Relaxed structures: BaSrTi2O6

In BaSrTi2O6, every Sr atom was replaced by Ca or Pb. Each began in the structure of BaSrTi2O6, and the atoms and the lattice relaxed within its symmetry.

BaCaTi2O6 (P4/mmm), unstable to distortion according to a learned potential, relaxed in PBEsol (ABINIT):
{"group": "P4/mmm", "cell": {"a": 3.909, "c": 7.8}, "sites": [["Ba", "1b", 0, 0, 0.5], ["Ca", "1a", 0, 0, 0], ["O", "1c", 0.5, 0.5, 0], ["O", "1d", 0.5, 0.5, 0.5], ["O", "4i", 0, 0.5, 0.2365], ["Ti", "2h", 0.5, 0.5, 0.2422]]}

BaCaTi2O6 (P4/mmm), held on the lattice of BaSrTi2O6, relaxed in PBEsol (ABINIT):
{"group": "P4/mmm", "cell": {"a": 3.932, "c": 7.858}, "sites": [["Ba", "1b", 0, 0, 0.5], ["Ca", "1a", 0, 0, 0], ["O", "1c", 0.5, 0.5, 0], ["O", "1d", 0.5, 0.5, 0.5], ["O", "4i", 0, 0.5, 0.2366], ["Ti", "2h", 0.5, 0.5, 0.2418]]}
